Relaxed structures from a DFT study of As on O's site in ZnInGaO4 (R3m)

They can include metastable forms and reference structures, such as a clean host or a free molecule. Learned potentials proposed many of the starting structures, and made any amorphous part.

A periodic cell (AsGa25In25O99Zn25, charge -1), relaxed in r2SCAN:
175
Lattice="-8.2766 -4.7785 8.5883 0 9.557 8.5883 -8.2766 4.7785 -8.5883" pbc="T T T"
Ga -9.93 3.825 -6.07
Ga -6.625 3.825 -6.069
O -8.277 4.779 -6.13
Ga -8.278 6.687 -6.069
O -9.918 3.838 -4.136
O -6.643 3.835 -4.135
O -8.283 6.67 -4.135
In -9.944 1.898 -3.121
In -6.613 1.898 -3.113
In -11.608 4.779 -3.111
In -4.951 4.778 -3.113
In -9.943 7.662 -3.11
In -6.616 7.662 -3.12
In -13.241 1.915 -3.014
In -3.316 1.915 -3.009
In -8.279 10.509 -3.014
In -8.281 4.78 -2.948
O -8.281 2.751 -2.105
O -10.034 5.793 -2.098
O -6.525 5.795 -2.105
O -11.572 2.875 -1.995
O -4.985 2.877 -1.99
O -8.277 8.584 -1.994
Zn -8.281 2.535 -0.14
Zn -10.209 5.889 -0.122
Zn -6.341 5.896 -0.139
Zn -13.243 0.006 -0.006
Zn -3.315 0.006 -0.003
Zn -0.002 0.001 0.003
Zn -11.538 2.897 -0.019
Zn -5.022 2.899 -0.011
Zn -1.663 2.868 -0.003
Zn -8.277 8.541 -0.019
Zn -6.627 11.465 -0.006
As -8.27 4.77 0.289
O -13.23 1.922 0.534
O -3.328 1.922 0.533
O -8.28 10.495 0.534
O -9.973 1.796 0.558
O -6.588 1.794 0.557
O -11.71 4.8 0.557
O -4.846 4.808 0.558
O -10.011 7.734 0.556
O -6.543 7.734 0.558
Ga -11.587 -0.967 2.521
Ga -8.278 -0.969 2.529
Ga -4.968 -0.967 2.52
O -13.236 0.003 2.5
O -9.933 -0.036 2.527
O -6.623 -0.037 2.526
O -3.319 0.003 2.497
Ga -13.215 1.929 2.491
Ga -9.928 1.885 2.523
Ga -6.628 1.885 2.521
Ga -3.341 1.929 2.492
O -14.894 2.873 2.505
O -11.555 2.885 2.463
O -5 2.886 2.457
O -1.662 2.873 2.497
Ga -14.907 4.785 2.519
Ga -11.607 4.796 2.524
Ga -4.946 4.797 2.521
Ga -1.646 4.786 2.52
O -13.273 5.753 2.523
O -3.28 5.754 2.527
Ga -13.255 7.653 2.528
Ga -9.957 7.653 2.524
Ga -6.596 7.654 2.523
Ga -3.299 7.653 2.529
O -11.618 8.617 2.521
O -8.277 8.563 2.462
O -4.936 8.619 2.526
Ga -11.597 10.517 2.519
Ga -8.278 10.479 2.491
Ga -4.957 10.518 2.521
O -9.935 11.461 2.505
O -6.621 11.461 2.5
Ga -8.278 4.78 2.59
O -8.279 2.763 2.669
O -10.022 5.785 2.651
O -6.532 5.787 2.672
O -13.201 1.936 4.422
O -3.355 1.937 4.422
O -8.277 10.463 4.421
O -11.585 -0.977 4.47
O -8.28 -0.967 4.486
O -4.972 -0.975 4.468
O -9.974 1.886 4.49
O -6.581 1.887 4.487
O -14.914 4.797 4.469
O -11.63 4.761 4.489
O -8.284 4.782 4.488
O -4.924 4.755 4.487
O -1.642 4.792 4.469
O -13.253 7.652 4.485
O -9.938 7.691 4.489
O -6.621 7.695 4.49
O -3.303 7.653 4.486
O -11.612 10.516 4.468
O -4.947 10.521 4.47
In -9.935 -0.004 5.546
In -6.622 -0.004 5.542
In -8.278 2.852 5.49
In -13.25 5.737 5.547
In -9.95 5.744 5.505
In -6.609 5.743 5.488
In -3.308 5.736 5.543
In -11.594 8.605 5.547
In -4.964 8.606 5.546
In -8.279 -2.868 5.555
In -11.589 2.868 5.556
In -4.967 2.868 5.559
In -14.902 8.604 5.553
In -8.279 8.601 5.556
In -1.655 8.604 5.555
O -9.932 -1.909 6.617
O -6.625 -1.909 6.613
O -11.589 0.95 6.601
O -8.278 0.962 6.598
O -4.97 0.95 6.601
O -13.251 3.827 6.598
O -9.92 3.831 6.589
O -6.638 3.832 6.584
O -3.308 3.829 6.601
O -14.899 6.693 6.615
O -11.588 6.69 6.603
O -8.278 6.675 6.588
O -4.972 6.687 6.598
O -1.66 6.692 6.613
O -13.246 9.556 6.615
O -9.94 9.562 6.598
O -6.618 9.561 6.601
O -3.312 9.555 6.617
Zn -6.642 3.835 8.546
Zn -6.618 -1.911 8.579
Zn -11.511 0.984 8.558
Zn -8.277 0.972 8.561
Zn -5.043 0.98 8.559
Zn -9.914 3.834 8.551
Zn -13.189 3.879 8.556
Zn -3.368 3.875 8.56
Zn -11.578 6.684 8.567
Zn -8.277 6.67 8.55
Zn -4.979 6.682 8.56
Zn -1.654 6.686 8.579
Zn -9.956 9.479 8.555
Zn -6.607 9.477 8.558
O -8.277 -2.859 9.136
O -9.902 0 9.141
O -6.655 -0.004 9.141
O -11.562 2.887 9.139
O -8.277 2.874 9.143
O -4.997 2.885 9.136
O -9.928 5.732 9.142
O -6.627 5.732 9.143
O -13.233 5.763 9.142
O -3.324 5.764 9.141
O -14.894 8.599 9.135
O -11.609 8.577 9.142
O -8.281 8.57 9.138
O -4.951 8.575 9.14
O -1.662 8.597 9.136
O -8.276 0.969 11.095
Ga -8.276 2.871 11.118
O -9.923 3.828 11.106
O -6.63 3.828 11.108
Ga -9.929 5.733 11.118
Ga -6.624 5.732 11.118
O -11.577 6.684 11.092
O -8.277 6.68 11.105
O -4.977 6.683 11.094
O -8.279 2.865 13.074
O -9.937 5.737 13.075
O -6.621 5.737 13.074
O -8.278 4.779 15.207

A periodic cell (AsGa25In25O99Zn25, charge +1), relaxed in r2SCAN:
175
Lattice="-8.2766 -4.7785 8.5883 0 9.557 8.5883 -8.2766 4.7785 -8.5883" pbc="T T T"
Ga -9.931 3.812 -6.102
Ga -6.625 3.82 -6.079
O -8.28 4.774 -6.107
Ga -8.275 6.686 -6.102
O -9.92 3.793 -4.157
O -8.252 6.685 -4.157
O -6.634 3.823 -4.125
In -11.627 4.762 -3.2
In -9.944 7.677 -3.2
In -9.937 1.899 -3.065
In -6.628 1.907 -3.056
In -8.297 4.784 -3.09
In -4.972 4.776 -3.056
In -6.62 7.647 -3.065
In -13.244 1.891 -3.032
In -3.322 1.91 -3.037
In -8.267 10.514 -3.032
O -10.047 5.793 -2.206
O -11.582 2.884 -2.016
O -8.285 2.865 -1.995
O -4.986 2.871 -1.977
O -6.63 5.733 -1.995
O -8.295 8.578 -2.016
Zn -10.539 6.077 -0.38
Zn -11.587 2.876 -0.052
Zn -8.289 8.587 -0.051
Zn -8.36 2.644 -0.034
Zn -5.011 2.886 -0.008
Zn -6.482 5.903 -0.034
As -8.645 4.98 0.386
O -13.241 1.912 0.529
O -6.654 1.879 0.547
O -3.332 1.917 0.528
O -11.74 4.807 0.523
O -4.963 4.812 0.549
O -10.036 7.751 0.522
O -8.279 10.502 0.528
O -10.012 1.802 0.563
O -6.573 7.756 0.563
O -9.71 5.596 2.242
O -5.004 2.88 2.445
Ga -11.599 -0.967 2.527
Ga -8.286 -0.968 2.529
Ga -4.971 -0.975 2.497
O -13.249 -0.001 2.5
O -9.943 -0.03 2.535
O -6.626 -0.026 2.504
O -3.317 -0.009 2.505
Ga -13.245 1.908 2.496
Ga -9.952 1.873 2.532
Ga -6.615 1.866 2.53
Ga -3.335 1.916 2.472
O -14.894 2.866 2.479
O -11.582 2.866 2.481
O -1.66 2.866 2.506
Ga -14.899 4.776 2.519
Ga -11.578 4.76 2.463
Ga -4.934 4.783 2.532
Ga -1.652 4.782 2.499
O -13.238 5.733 2.528
O -3.301 5.74 2.505
Ga -13.245 7.643 2.517
Ga -9.916 7.633 2.462
Ga -6.606 7.667 2.532
Ga -3.311 7.65 2.529
O -11.587 8.589 2.527
O -8.279 8.587 2.482
O -4.953 8.614 2.535
Ga -11.588 10.506 2.519
Ga -8.278 10.506 2.495
Ga -4.967 10.519 2.526
O -9.932 11.456 2.478
O -6.628 11.465 2.5
O -8.271 2.794 2.577
O -6.567 5.75 2.579
Ga -8.093 4.66 2.786
O -5.002 -0.991 4.446
O -3.38 1.943 4.393
O -11.498 4.818 4.398
O -1.651 4.817 4.447
O -9.927 7.535 4.397
O -11.607 -0.965 4.476
O -8.284 -0.965 4.477
O -13.241 1.917 4.452
O -9.936 1.905 4.483
O -6.621 1.9 4.488
O -14.9 4.773 4.462
O -4.964 4.771 4.49
O -13.251 7.645 4.463
O -6.624 7.639 4.484
O -3.312 7.645 4.477
O -11.588 10.507 4.462
O -8.285 10.498 4.452
O -4.974 10.523 4.476
O -8.258 4.758 4.606
In -8.282 -2.877 5.543
In -9.949 -0.014 5.539
In -6.632 -0.016 5.539
In -11.584 2.868 5.51
In -4.974 2.864 5.545
In -13.233 5.735 5.493
In -3.31 5.74 5.54
In -11.588 8.583 5.493
In -8.282 8.586 5.509
In -4.97 8.611 5.539
In -1.656 8.601 5.542
In -8.276 2.823 5.62
In -9.93 5.725 5.64
In -6.59 5.743 5.62
In -14.896 8.594 5.556
O -9.939 -1.918 6.599
O -6.622 -1.921 6.601
O -8.286 0.922 6.622
O -4.956 0.94 6.578
O -11.6 0.96 6.596
O -13.218 3.84 6.567
O -9.952 3.801 6.628
O -6.613 3.81 6.637
O -3.299 3.81 6.578
O -14.884 6.677 6.598
O -11.599 6.69 6.597
O -8.274 6.706 6.627
O -4.948 6.703 6.623
O -1.654 6.685 6.6
O -13.229 9.541 6.598
O -9.939 9.516 6.566
O -6.637 9.554 6.595
O -3.315 9.554 6.598
Zn -5.114 0.98 8.529
Zn -13.197 3.884 8.545
Zn -3.408 3.931 8.529
Zn -9.968 9.476 8.544
Zn -9.942 -1.916 8.559
Zn -6.624 -1.92 8.565
Zn -11.58 0.97 8.556
Zn -8.312 0.953 8.587
Zn -9.942 3.818 8.6
Zn -6.646 3.831 8.601
Zn -14.899 6.687 8.564
Zn -11.594 6.688 8.573
Zn -8.286 6.688 8.599
Zn -4.987 6.709 8.588
Zn -1.652 6.69 8.564
Zn -6.637 9.528 8.556
Zn -13.245 9.554 8.564
Zn -3.316 9.559 8.558
O -8.288 -2.867 9.119
O -9.954 -0.009 9.131
O -6.671 -0.012 9.142
O -11.599 2.871 9.145
O -8.289 2.861 9.143
O -4.975 2.868 9.131
O -9.943 5.732 9.138
O -6.629 5.739 9.143
O -13.241 5.757 9.145
O -3.327 5.774 9.141
O -14.9 8.598 9.128
O -11.612 8.58 9.146
O -8.293 8.597 9.145
O -4.973 8.613 9.129
O -1.664 8.603 9.118
O -8.276 0.955 11.082
Ga -8.278 2.864 11.118
O -9.931 3.82 11.091
O -6.622 3.817 11.079
Ga -9.937 5.731 11.116
Ga -6.624 5.728 11.118
O -11.588 6.684 11.099
O -8.279 6.68 11.091
O -4.969 6.677 11.081
O -8.274 2.864 13.062
O -9.939 5.731 13.063
O -6.623 5.724 13.063
O -8.277 4.771 15.191
Zn -8.277 4.775 17.154

A periodic cell (AsGa25In25O99Zn25, charge +3), relaxed in r2SCAN:
175
Lattice="-8.2766 -4.7785 8.5883 0 9.557 8.5883 -8.2766 4.7785 -8.5883" pbc="T T T"
Ga -9.916 3.795 -6.114
Ga -6.644 3.772 -6.062
O -8.285 4.764 -6.055
Ga -8.294 6.687 -6.072
O -9.882 3.8 -4.118
O -6.627 3.775 -4.104
O -8.292 6.7 -4.126
In -8.222 4.782 -3.117
In -9.917 7.712 -3.09
In -13.271 1.886 -2.989
In -9.942 1.908 -3.008
In -6.626 1.885 -3.034
In -3.322 1.894 -3.041
In -4.965 4.757 -3.03
In -6.624 7.65 -3.033
In -8.295 10.533 -3.037
O -4.983 2.85 -1.969
O -6.619 5.729 -1.991
O -8.283 8.616 -1.976
O -8.302 2.904 -1.932
O -11.567 3.033 -1.949
O -9.77 5.855 -1.948
Zn -11.367 4.874 -0.974
Zn -8.295 2.535 -0.049
Zn -4.995 2.894 -0.015
Zn -1.687 2.86 -0.015
Zn -3.424 5.726 -0.011
As -9.362 5.751 -0.016
Zn -6.748 5.811 -0.023
Zn -11.603 8.557 -0.013
Zn -8.2 8.671 -0.033
Zn -6.645 11.433 -0.014
Zn -11.704 2.583 0.119
O -9.833 7.474 0.469
O -13.369 1.766 0.593
O -9.972 1.835 0.574
O -6.612 1.867 0.565
O -3.357 1.881 0.557
O -5.119 4.8 0.554
O -6.608 7.691 0.585
O -8.316 10.513 0.578
O -12.185 4.461 0.702
O -8.295 2.961 2.343
O -9.919 5.624 2.375
O -6.798 5.681 2.424
Ga -5.025 -1.002 2.464
O -13.271 -0.064 2.549
O -9.942 -0.017 2.538
O -6.643 0.007 2.508
Ga -6.632 1.908 2.544
Ga -3.333 1.945 2.474
O -14.912 2.855 2.518
O -5.001 2.874 2.512
O -1.679 2.871 2.519
Ga -11.707 4.696 2.546
Ga -5.063 4.782 2.532
Ga -1.733 4.785 2.528
O -3.408 5.712 2.522
Ga -6.66 7.636 2.542
Ga -3.351 7.629 2.544
O -11.535 8.546 2.465
O -8.34 8.568 2.509
Ga -11.58 10.482 2.532
Ga -8.306 10.492 2.547
Ga -4.989 10.491 2.543
O -6.655 11.425 2.537
O -9.95 11.457 2.528
Ga -11.605 -0.984 2.554
Ga -8.291 -0.97 2.558
Ga -13.294 1.841 2.563
Ga -9.941 1.881 2.576
O -11.605 2.765 2.558
Ga -14.974 4.767 2.561
O -13.325 5.753 2.603
Ga -13.251 7.643 2.569
Ga -9.932 7.566 2.61
O -5.007 8.579 2.561
O -3.341 -0.016 2.657
Ga -8.334 4.747 2.882
O -5.103 -1.047 4.431
O -11.591 -0.971 4.494
O -8.282 -0.967 4.503
O -13.265 1.891 4.497
O -9.863 1.926 4.503
O -6.645 1.905 4.514
O -3.318 1.975 4.456
O -14.94 4.768 4.496
O -11.566 4.776 4.472
O -5.062 4.786 4.493
O -1.7 4.809 4.476
O -9.949 7.552 4.521
O -6.665 7.579 4.487
O -3.328 7.629 4.486
O -13.23 7.685 4.502
O -11.601 10.52 4.505
O -8.309 10.491 4.506
O -4.985 10.502 4.488
O -8.313 4.745 4.693
In -3.389 -0.038 4.996
In -11.599 2.847 5.545
In -13.267 5.735 5.528
In -3.342 5.738 5.55
In -4.986 8.588 5.524
In -1.67 8.597 5.546
In -8.289 -2.885 5.567
In -9.946 -0.022 5.565
In -6.647 -0.028 5.59
In -4.974 2.872 5.575
In -14.914 8.599 5.575
In -11.598 8.59 5.593
In -8.292 8.575 5.567
In -8.288 2.824 5.73
In -9.987 5.714 5.732
In -6.628 5.736 5.698
O -9.947 -1.935 6.615
O -6.617 -1.919 6.649
O -11.595 0.95 6.607
O -4.801 0.883 6.632
O -13.241 3.829 6.597
O -3.309 3.805 6.618
O -14.906 6.687 6.611
O -4.961 6.697 6.644
O -1.676 6.689 6.61
O -6.641 9.537 6.613
O -3.331 9.543 6.587
O -13.244 9.558 6.641
O -9.948 9.556 6.629
O -8.273 0.905 6.666
O -9.985 3.779 6.688
O -6.596 3.778 6.692
O -11.644 6.688 6.657
O -8.3 6.7 6.68
Zn -3.327 9.555 8.518
Zn -6.669 -1.94 8.62
Zn -8.433 0.946 8.634
Zn -13.232 3.833 8.566
Zn -4.95 6.644 8.608
Zn -11.622 6.659 8.632
Zn -1.683 6.679 8.563
Zn -13.3 9.438 8.601
Zn -9.956 9.446 8.596
Zn -6.616 9.498 8.572
Zn -0.025 9.544 8.576
Zn -5.292 1.01 8.67
Zn -9.977 3.802 8.661
Zn -6.646 3.828 8.665
Zn -8.29 6.679 8.65
O -3.293 5.668 9.149
O -4.948 8.584 9.141
O -1.708 8.599 9.146
O -8.333 -2.894 9.156
O -10.063 -0.021 9.158
O -6.811 -0.036 9.183
O -11.635 2.843 9.174
O -4.962 2.847 9.171
O -8.298 2.852 9.165
O -13.277 5.717 9.17
O -9.953 5.725 9.165
O -6.624 5.736 9.164
O -14.962 8.545 9.158
O -11.613 8.573 9.174
O -8.277 8.599 9.172
O -8.352 0.952 11.123
Ga -8.303 2.86 11.137
O -9.964 3.807 11.104
O -6.629 3.811 11.09
Ga -9.949 5.721 11.134
Ga -6.632 5.721 11.141
O -11.608 6.667 11.114
O -8.284 6.679 11.104
O -4.956 6.65 11.071
O -8.281 2.879 13.074
O -9.935 5.727 13.074
O -6.624 5.725 13.083
O -8.292 4.77 15.21

A periodic cell (AsGa25In25O99Zn25, atomic moments summing to 0.7 μB), relaxed in r2SCAN:
175
Lattice="-8.2766 -4.7785 8.5883 0 9.557 8.5883 -8.2766 4.7785 -8.5883" pbc="T T T"
Ga -9.93 3.825 -6.078
Ga -6.623 3.823 -6.074
O -8.277 4.778 -6.115
Ga -8.278 6.685 -6.078
O -9.92 3.836 -4.136
O -6.635 3.83 -4.134
O -8.283 6.67 -4.135
In -9.941 1.893 -3.126
In -6.612 1.895 -3.108
In -11.611 4.773 -3.122
In -4.949 4.775 -3.106
In -9.941 7.667 -3.122
In -6.612 7.66 -3.125
In -13.241 1.906 -3.027
In -3.311 1.91 -3.021
In -8.276 4.775 -3
In -8.273 10.512 -3.027
O -8.28 2.773 -2.092
O -10.017 5.782 -2.087
O -6.546 5.78 -2.087
O -11.571 2.872 -2.006
O -4.981 2.873 -1.99
O -8.274 8.582 -2.006
Zn -8.34 2.519 -0.153
Zn -10.314 5.959 -0.179
Zn -6.35 5.969 -0.152
Zn -3.312 0.005 -0.011
Zn -11.566 2.867 -0.038
Zn -5.006 2.887 -0.02
Zn -1.661 2.864 -0.011
Zn -8.269 8.582 -0.038
As -8.304 4.792 0.295
O -13.238 1.916 0.535
O -6.629 1.853 0.549
O -3.332 1.922 0.534
O -11.676 4.784 0.537
O -4.926 4.812 0.547
O -9.984 7.724 0.539
O -8.279 10.506 0.535
O -9.996 1.791 0.56
O -6.551 7.763 0.56
Ga -11.588 -0.967 2.524
Ga -8.275 -0.967 2.528
Ga -4.966 -0.964 2.517
O -13.237 0.002 2.504
O -9.932 -0.033 2.528
O -6.62 -0.02 2.509
O -3.316 0.004 2.501
Ga -13.222 1.923 2.495
Ga -9.935 1.883 2.533
Ga -6.626 1.892 2.529
Ga -3.336 1.925 2.495
O -14.895 2.867 2.508
O -11.563 2.882 2.47
O -4.995 2.883 2.46
O -1.661 2.868 2.501
Ga -14.902 4.78 2.518
Ga -11.592 4.785 2.528
Ga -4.953 4.79 2.53
Ga -1.649 4.782 2.517
O -13.252 5.738 2.51
O -3.295 5.74 2.507
O -9.974 5.757 2.53
Ga -13.245 7.646 2.524
Ga -9.942 7.646 2.527
Ga -3.302 7.648 2.528
Ga -6.599 7.662 2.534
O -11.597 8.607 2.51
O -8.278 8.571 2.469
O -4.938 8.616 2.527
Ga -11.592 10.514 2.518
Ga -8.277 10.487 2.494
Ga -4.957 10.518 2.523
O -9.931 11.465 2.507
O -6.621 11.462 2.504
Ga -8.248 4.762 2.641
O -8.281 2.777 2.655
O -6.546 5.783 2.651
O -13.204 1.931 4.431
O -3.35 1.933 4.43
O -8.276 10.465 4.429
O -11.582 -0.975 4.472
O -8.273 -0.966 4.481
O -4.979 -0.976 4.463
O -9.964 1.89 4.495
O -6.589 1.892 4.491
O -14.903 4.797 4.463
O -11.593 4.775 4.483
O -8.282 4.782 4.523
O -4.935 4.758 4.491
O -1.646 4.798 4.463
O -13.245 7.645 4.477
O -9.934 7.649 4.483
O -3.301 7.645 4.481
O -6.62 7.681 4.495
O -11.607 10.505 4.463
O -4.948 10.515 4.472
In -8.277 -2.874 5.547
In -9.932 -0.008 5.549
In -6.622 -0.008 5.547
In -8.275 2.842 5.529
In -13.242 5.734 5.54
In -6.6 5.743 5.532
In -3.306 5.736 5.547
In -11.588 8.598 5.541
In -4.96 8.603 5.549
In -1.651 8.603 5.547
In -11.586 2.866 5.557
In -4.967 2.866 5.564
In -9.942 5.738 5.567
In -14.899 8.6 5.551
In -8.276 8.598 5.556
O -9.929 -1.914 6.612
O -6.621 -1.916 6.608
O -11.593 0.945 6.608
O -8.276 0.948 6.61
O -4.96 0.944 6.604
O -13.246 3.825 6.594
O -9.923 3.819 6.611
O -6.631 3.826 6.603
O -3.299 3.821 6.604
O -14.893 6.688 6.609
O -11.593 6.691 6.614
O -8.271 6.682 6.612
O -4.96 6.691 6.611
O -1.652 6.69 6.608
O -13.24 9.551 6.609
O -9.937 9.556 6.593
O -6.616 9.563 6.607
O -3.308 9.553 6.612
Zn -6.624 -1.919 8.573
Zn -11.541 0.965 8.567
Zn -8.284 0.963 8.574
Zn -5.05 0.963 8.56
Zn -9.915 3.823 8.576
Zn -6.631 3.827 8.568
Zn -13.177 3.89 8.554
Zn -3.363 3.892 8.56
Zn -14.898 6.69 8.576
Zn -11.578 6.684 8.58
Zn -8.27 6.672 8.577
Zn -4.977 6.692 8.574
Zn -1.651 6.695 8.573
Zn -9.958 9.467 8.554
Zn -6.609 9.508 8.567
Zn -13.244 9.556 8.576
O -8.281 -2.865 9.133
O -9.92 -0.007 9.139
O -6.651 -0.013 9.142
O -11.572 2.874 9.14
O -8.271 2.865 9.146
O -4.973 2.869 9.133
O -9.928 5.73 9.143
O -6.618 5.728 9.147
O -13.235 5.764 9.146
O -3.315 5.766 9.143
O -14.896 8.599 9.134
O -11.609 8.578 9.146
O -8.277 8.582 9.14
O -4.955 8.592 9.14
O -1.66 8.602 9.133
O -8.275 0.959 11.088
Ga -8.272 2.866 11.118
O -9.924 3.821 11.098
O -6.619 3.82 11.097
Ga -9.927 5.73 11.118
Ga -6.619 5.729 11.118
O -11.576 6.683 11.095
O -8.272 6.681 11.098
O -4.969 6.685 11.089
O -8.273 2.863 13.067
O -9.933 5.733 13.068
O -6.617 5.73 13.067
O -8.275 4.776 15.2
Zn -8.276 4.777 17.166

A periodic cell (AsGa25In25O99Zn25, charge +2, atomic moments summing to 0.7 μB), relaxed in r2SCAN:
175
Lattice="-8.2766 -4.7785 8.5883 0 9.557 8.5883 -8.2766 4.7785 -8.5883" pbc="T T T"
Ga -9.918 3.8 -6.082
Ga -6.623 3.792 -6.095
Ga -8.273 6.717 -6.124
O -8.269 4.786 -6.022
O -8.276 6.786 -4.187
O -9.902 3.789 -4.108
O -6.631 3.775 -4.124
In -8.256 4.879 -3.279
In -9.967 1.909 -3.054
In -6.572 1.902 -3.066
In -11.594 4.78 -3.094
In -4.943 4.782 -3.103
In -9.94 7.695 -3.1
In -6.595 7.692 -3.104
In -13.243 1.89 -3.023
In -3.3 1.885 -3.033
In -8.275 10.522 -3.042
O -9.941 5.784 -2.1
O -6.58 5.787 -2.143
O -11.562 2.872 -1.982
O -4.978 2.865 -1.992
O -8.271 8.604 -2.007
O -8.276 3.09 -1.785
As -8.371 4.308 -0.257
Zn -6.455 5.731 -0.149
Zn -10.252 5.823 -0.146
Zn -14.887 2.86 -0.013
Zn -11.588 2.859 -0.01
Zn -4.943 2.863 -0.028
Zn -8.263 8.569 -0.05
Zn -4.977 8.572 -0.036
Zn -9.905 11.444 -0.026
Zn -6.637 11.438 -0.033
Zn -8.286 1.949 0.084
O -13.24 1.88 0.536
O -3.309 1.88 0.543
O -4.894 4.768 0.546
O -9.936 7.617 0.538
O -6.623 7.581 0.532
O -10.062 1.684 0.569
O -6.502 1.736 0.565
O -11.71 4.769 0.556
O -8.273 10.467 0.555
O -8.276 2.858 2.403
O -9.822 5.632 2.376
O -6.732 5.629 2.404
Ga -11.61 -1.005 2.534
Ga -8.27 -0.976 2.548
Ga -4.937 -0.995 2.54
O -13.254 -0.023 2.519
O -6.601 -0.043 2.547
O -3.289 -0.02 2.535
Ga -13.234 1.898 2.492
Ga -3.308 1.899 2.501
O -14.879 2.87 2.476
O -11.559 2.858 2.458
O -4.979 2.855 2.484
O -1.667 2.87 2.48
Ga -14.893 4.78 2.518
Ga -11.579 4.763 2.521
Ga -4.981 4.762 2.513
Ga -1.664 4.78 2.515
O -13.23 5.728 2.542
O -3.33 5.721 2.526
Ga -13.23 7.633 2.526
Ga -9.906 7.59 2.512
Ga -6.644 7.582 2.505
Ga -3.322 7.627 2.523
O -5 8.549 2.515
O -11.551 8.56 2.524
O -8.274 8.587 2.538
Ga -11.567 10.476 2.526
Ga -8.273 10.5 2.522
Ga -4.98 10.463 2.518
O -9.917 11.446 2.527
O -6.625 11.438 2.526
O -9.943 -0.06 2.558
Ga -9.963 1.85 2.563
Ga -6.586 1.866 2.567
Ga -8.28 4.69 2.843
O -13.194 1.934 4.424
O -3.333 1.926 4.443
O -11.594 -0.994 4.477
O -8.266 -0.979 4.491
O -4.951 -0.987 4.483
O -9.89 1.915 4.485
O -6.659 1.918 4.49
O -14.896 4.803 4.459
O -11.524 4.791 4.462
O -5.021 4.788 4.463
O -1.658 4.804 4.458
O -13.24 7.65 4.472
O -9.918 7.565 4.466
O -6.631 7.568 4.466
O -3.308 7.643 4.469
O -11.584 10.492 4.476
O -4.959 10.48 4.471
O -8.275 10.564 4.537
O -8.279 4.734 4.661
In -9.929 -0.028 5.537
In -6.615 -0.024 5.545
In -11.572 2.865 5.54
In -4.972 2.865 5.536
In -13.234 5.737 5.518
In -3.315 5.736 5.522
In -14.896 8.594 5.547
In -11.584 8.581 5.516
In -8.273 8.577 5.508
In -4.962 8.579 5.518
In -1.652 8.592 5.544
In -8.271 -2.883 5.563
In -8.276 2.815 5.703
In -9.946 5.727 5.68
In -6.602 5.726 5.673
O -9.935 -1.929 6.609
O -6.609 -1.926 6.613
O -11.577 0.947 6.58
O -8.274 0.897 6.636
O -4.961 0.951 6.587
O -13.223 3.836 6.584
O -3.319 3.828 6.589
O -14.889 6.685 6.598
O -11.607 6.699 6.628
O -4.942 6.7 6.63
O -1.658 6.685 6.603
O -13.227 9.539 6.604
O -9.913 9.549 6.589
O -3.317 9.538 6.605
O -6.635 9.555 6.594
O -9.956 3.795 6.667
O -6.593 3.794 6.666
O -8.273 6.716 6.661
Zn -11.544 0.959 8.548
Zn -5.055 0.968 8.55
Zn -10.024 9.328 8.534
Zn -6.519 9.366 8.542
Zn -9.938 -1.916 8.571
Zn -8.289 0.941 8.606
Zn -9.944 3.808 8.639
Zn -6.612 3.812 8.637
Zn -3.316 3.831 8.556
Zn -11.634 6.617 8.595
Zn -4.921 6.637 8.598
Zn -8.271 6.672 8.633
Zn -13.271 9.532 8.564
Zn -3.273 9.535 8.565
O -8.277 -2.884 9.117
O -9.935 -0.012 9.142
O -6.64 -0.012 9.146
O -11.608 2.851 9.147
O -8.275 2.856 9.145
O -4.941 2.855 9.149
O -13.281 5.684 9.148
O -9.942 5.734 9.145
O -6.602 5.736 9.147
O -14.921 8.57 9.138
O -8.268 8.627 9.149
O -1.628 8.576 9.147
O -3.272 5.705 9.154
O -11.657 8.522 9.161
O -4.894 8.54 9.165
O -8.279 0.949 11.085
Ga -8.276 2.857 11.118
O -9.939 3.808 11.078
O -6.612 3.81 11.079
Ga -9.935 5.72 11.121
Ga -6.61 5.722 11.123
O -11.606 6.643 11.1
O -8.272 6.678 11.068
O -4.943 6.654 11.102
O -8.274 2.868 13.058
O -9.921 5.724 13.062
O -6.62 5.727 13.065
O -8.274 4.765 15.191
Zn -8.275 4.769 17.143
